Relaxed structures: Rb5CuSb2

In Rb5CuSb2, a fraction x of the Sb atoms was replaced by Bi. Every composition used one cell of 8 atoms with 2 of these sites, and the atoms and the lattice relaxed.

Rb5CuSb2 (R-3m), relaxed in AM05 (SIESTA):
{"group": "R-3m", "cell": {"a": 6.171, "c": 28.876}, "sites": [["Cu", "3b", 0, 0, 0.5], ["Rb", "3a", 0, 0, 0], ["Rb", "6c", 0, 0, 0.1378], ["Rb", "6c", 0, 0, 0.2834], ["Sb", "6c", 0, 0, 0.4129]]}

Rb5CuBiSb (R3m), relaxed in PBEsol (VASP):
{"group": "R3m", "cell": {"a": 6.178, "c": 28.866}, "sites": [["Bi", "3a", 0, 0, 0.5867], ["Cu", "3a", 0, 0, 0.498], ["Rb", "3a", 0, 0, 0.001], ["Rb", "3a", 0, 0, 0.1379], ["Rb", "3a", 0, 0, 0.2841], ["Rb", "3a", 0, 0, 0.7178], ["Rb", "3a", 0, 0, 0.8622], ["Sb", "3a", 0, 0, 0.4123]]}

Rb5CuBiSb (R3m), relaxed in r2SCAN (VASP):
{"group": "R3m", "cell": {"a": 6.247, "c": 29.142}, "sites": [["Bi", "3a", 0, 0, 0.5862], ["Cu", "3a", 0, 0, 0.498], ["Rb", "3a", 0, 0, 0.001], ["Rb", "3a", 0, 0, 0.1391], ["Rb", "3a", 0, 0, 0.2847], ["Rb", "3a", 0, 0, 0.7172], ["Rb", "3a", 0, 0, 0.861], ["Sb", "3a", 0, 0, 0.4128]]}

Rb5CuBiSb (R3m), relaxed in AM05 (SIESTA):
{"group": "R3m", "cell": {"a": 6.223, "c": 29.182}, "sites": [["Bi", "3a", 0, 0, 0.5868], ["Cu", "3a", 0, 0, 0.4977], ["Rb", "3a", 0, 0, 0.0012], ["Rb", "3a", 0, 0, 0.1379], ["Rb", "3a", 0, 0, 0.2842], ["Rb", "3a", 0, 0, 0.7178], ["Rb", "3a", 0, 0, 0.8626], ["Sb", "3a", 0, 0, 0.4118]]}

Rb5CuBi2 (R-3m), relaxed in HSE06 (VASP):
{"group": "R-3m", "cell": {"a": 6.311, "c": 29.607}, "sites": [["Bi", "6c", 0, 0, 0.4126], ["Cu", "3b", 0, 0, 0.5], ["Rb", "3a", 0, 0, 0], ["Rb", "6c", 0, 0, 0.1368], ["Rb", "6c", 0, 0, 0.2832]]}

Rb5CuBi2 (R-3m), relaxed in PBEsol (VASP):
{"group": "R-3m", "cell": {"a": 6.225, "c": 29.139}, "sites": [["Bi", "6c", 0, 0, 0.4123], ["Cu", "3b", 0, 0, 0.5], ["Rb", "3a", 0, 0, 0], ["Rb", "6c", 0, 0, 0.1379], ["Rb", "6c", 0, 0, 0.283]]}

Rb5CuBi2 (R-3m), relaxed in r2SCAN (VASP):
{"group": "R-3m", "cell": {"a": 6.292, "c": 29.417}, "sites": [["Bi", "6c", 0, 0, 0.4128], ["Cu", "3b", 0, 0, 0.5], ["Rb", "3a", 0, 0, 0], ["Rb", "6c", 0, 0, 0.139], ["Rb", "6c", 0, 0, 0.2835]]}

Rb5CuBi2 (R-3m), relaxed in AM05 (SIESTA):
{"group": "R-3m", "cell": {"a": 6.269, "c": 29.461}, "sites": [["Bi", "6c", 0, 0, 0.412], ["Cu", "3b", 0, 0, 0.5], ["Rb", "3a", 0, 0, 0], ["Rb", "6c", 0, 0, 0.1379], ["Rb", "6c", 0, 0, 0.283]]}
